Crystal record: Ni6Si4P (P21/m)

The starting structure is that of Pt6Si5 (P21/m), with Pt replaced by Ni, and the Si on one of its sites replaced by P.

Method
VASP relaxed the atoms and the lattice in PBE, with PBE PAW potentials (Si, P, Ni_pv), a 520 eV cutoff, Gaussian smearing of 0.1 eV and 5×8×2 k-points along the computed cell's own vectors. The spins are collinear and spin–orbit coupling is left out, so no moment has an orbital part. An atom's moment is the part within a sphere round it, so the atoms' moments needn't add up to the cell's.

Computing times, on virtual CPUs of a shared Intel Xeon server
Method | k-points | Work | Runs | Total CPU time
PBE (VASP) | 5×8×2 | 1 cell of 22 atoms, relaxed | 8 | 8.7 h
A total includes any relaxation, mostly from another method's geometry, and further runs for band edges, spin states, other properties or references, whose cells and meshes can differ.

The PBE formation energy is against the pure elements, each relaxed by the same method, and has no fitted corrections. In a test on known compounds, such values lay typically 0.05 eV per atom from measured enthalpies, and over 0.18 in one case of ten. It doesn't show whether the crystal is stable against other compounds.

Structure
The crystal is monoclinic, P21/m (No. 11), with a = 5.798 Å, b = 3.172 Å, c = 14.571 Å, β = 93.7°. These and the sites are of the conventional cell, and the computed one has 22 atoms.

Element | Site | Position | Spin moment in PBE (μB)
Si | 2e | 0.2278, 1/4, 0.4280 | 0.00
Si | 2e | 0.3381, 3/4, 0.2843 | 0.00
Si | 2e | 0.2228, 1/4, 0.6646 | 0.00
Si | 2e | 0.9511, 1/4, 0.1181 | 0.00
P | 2e | 0.4389, 3/4, 0.0652 | 0.00
Ni | 2e | 0.4999, 1/4, 0.5669 | 0.00
Ni | 2e | 0.1453, 3/4, 0.5485 | 0.00
Ni | 2e | 0.0196, 1/4, 0.2768 | 0.00
Ni | 2e | 0.3453, 1/4, 0.1675 | 0.00
Ni | 2e | 0.2907, 1/4, 0.8200 | 0.00
Ni | 2e | 0.1931, 1/4, 0.9950 | 0.00

Results
Net spin moment of the 22-atom cell: PBE gives 0.00 μB
Formation energy: PBE gives −0.471 eV/atom
Volume: PBE gives 12.15 Å³ per atom

In PBE the state given has no atom with a moment of 0.1 μB or more, and no gap or one of under 0.1 eV. Its spins started with sizes of 1.5 μB on Ni. The crystal was first relaxed from a start with parallel spins, and two other patterns of signs were then tried at that geometry. Both ended with much the same moments as the first. An order that wasn't tried may lie lower. The relaxation kept the symmetry of the atoms and their starting spins. Any distortions of under 0.02 Å were then averaged out.